Relaxed structures: Pt4NiSi5

In Pt4NiSi5, every Si atom was replaced by Al or Ge. Each began in the structure of Pt4NiSi5, and the atoms and the lattice relaxed within its symmetry.

Pt4NiAl5 (P3m1), held on the lattice of Pt4NiSi5, relaxed in PBE (VASP):
{"group": "P3m1", "cell": {"a": 3.785, "c": 12.907}, "sites": [["Al", "1a", 0, 0, 0.4402], ["Al", "1b", "1/3", "2/3", 0.5593], ["Al", "1b", "1/3", "2/3", 0.951], ["Al", "1c", "2/3", "1/3", 0.2394], ["Al", "1c", "2/3", "1/3", 0.7543], ["Ni", "1a", 0, 0, 0.052], ["Pt", "1a", 0, 0, 0.642], ["Pt", "1a", 0, 0, 0.8571], ["Pt", "1b", "1/3", "2/3", 0.1462], ["Pt", "1b", "1/3", "2/3", 0.3584]]}
